Relaxed structures: CoMnAs2

Hydrostatic pressure was applied to CoMnAs2. The atoms and the lattice relaxed at each pressure.

CoMnAs2 (Pmn21), at 4 GPa, spin-polarized, relaxed in PBE (GPAW):
{"group": "Pmn2_1", "cell": {"a": 3.401, "b": 5.347, "c": 5.916}, "sites": [["As", "2a", 0, 0.4427, 0.0815], ["As", "2a", 0, 0.9524, 0.4173], ["Co", "2a", 0, 0.7521, 0.8035], ["Mn", "2a", 0, 0.2555, 0.6978]]}

CoMnAs2 (Pmn21), at 8 GPa, spin-polarized, relaxed in PBE (GPAW):
{"group": "Pmn2_1", "cell": {"a": 3.361, "b": 5.321, "c": 5.873}, "sites": [["As", "2a", 0, 0.4419, 0.0807], ["As", "2a", 0, 0.9508, 0.4182], ["Co", "2a", 0, 0.7528, 0.8039], ["Mn", "2a", 0, 0.256, 0.6973]]}

CoMnAs2 (Pmn21), at 12 GPa, spin-polarized, relaxed in PBE (GPAW):
{"group": "Pmn2_1", "cell": {"a": 3.326, "b": 5.298, "c": 5.836}, "sites": [["As", "2a", 0, 0.4412, 0.0799], ["As", "2a", 0, 0.9495, 0.419], ["Co", "2a", 0, 0.7535, 0.8042], ["Mn", "2a", 0, 0.2564, 0.6969]]}

CoMnAs2 (Pmn21), at 16 GPa, spin-polarized, relaxed in PBE (GPAW):
{"group": "Pmn2_1", "cell": {"a": 3.286, "b": 5.282, "c": 5.81}, "sites": [["As", "2a", 0, 0.4409, 0.0788], ["As", "2a", 0, 0.9487, 0.4202], ["Co", "2a", 0, 0.754, 0.8043], ["Mn", "2a", 0, 0.2567, 0.6967]]}
